Magnetic moments of EuHo2O4 (Pnma)

The starting structure is Materials Project mp-1213002.

Method
VASP relaxed the atoms and the lattice in PBE+U, with PBE PAW potentials (O, Eu, Ho_3), a 520 eV cutoff, Gaussian smearing of 0.05 eV, U = 6 eV on Eu f and 2×7×2 k-points along the computed cell's own vectors. The spins are collinear and spin–orbit coupling is left out, so no moment has an orbital part. An atom's moment is the part within a sphere round it, so the atoms' moments needn't add up to the cell's. In a test, a search of spin orders like the one below ended with antiparallel spins for three in four known antiferromagnets, and with parallel ones for seven in eight ferromagnets.

Computing times, on virtual CPUs of a shared Intel Xeon server
Method | k-points | Work | Runs | Total CPU time
PBE+U (VASP) | 2×7×2 | 1 cell of 28 atoms, relaxed | 4 | 7.7 h
A total includes any relaxation, mostly from another method's geometry, and further runs for band edges, spin states, other properties or references, whose cells and meshes can differ.

The 4f electrons of Ho are frozen in the core, as in Ho³⁺, so no computed moment includes theirs. By Hund's rules the free ion has 10 μB, from spin and orbit together, and a crystal's field can lower that. The PBE+U formation energy is against the pure elements, each relaxed by the same method. It includes the fitted corrections of Wang et al. (2021) that the Materials Project uses: −0.687 eV for each O. In a test on known compounds, such values lay typically 0.05 eV per atom from measured enthalpies, and over 0.18 in one case of ten. It doesn't show whether the crystal is stable against other compounds.

Structure
The crystal is orthorhombic, Pnma (No. 62), with a = 10.112 Å, b = 3.410 Å, c = 11.939 Å. These and the sites are of the conventional cell, and the computed one has 28 atoms.

Element | Site | Position | Spin moment in PBE+U, without the 4f electrons of Ho (μB)
O | 4c | 0.2892, 1/4, 0.3273 | −0.02
O | 4c | 0.0156, 3/4, 0.2837 | −0.01
O | 4c | 0.0751, 1/4, 0.0771 | −0.02
O | 4c | 0.3755, 1/4, 0.0202 | −0.02
Eu | 4c | 0.2472, 1/4, 0.6485 | 6.73
Ho | 4c | 0.0772, 1/4, 0.3892 | 0.01
Ho | 4c | 0.0763, 1/4, 0.8877 | 0.01

Results
Net spin moment of the 28-atom cell, without the 4f electrons of Ho: PBE+U gives 28.00 μB
Formation energy: PBE+U gives −3.757 eV/atom
Volume: PBE+U gives 14.70 Å³ per atom

In PBE+U the state given has parallel spins, and a gap at the computed k-points. Its spins started with sizes of 7 μB on Eu. The crystal was first relaxed from a start with parallel spins, and two other patterns of signs were then tried at that geometry. The first state is the one given. The nearest other had antiparallel spins that cancel, and lay within 1 meV per atom of Eu of it, above or below. So small a difference leaves the true order open. The relaxation kept the symmetry of the atoms and their starting spins. Any distortions of under 0.02 Å were then averaged out.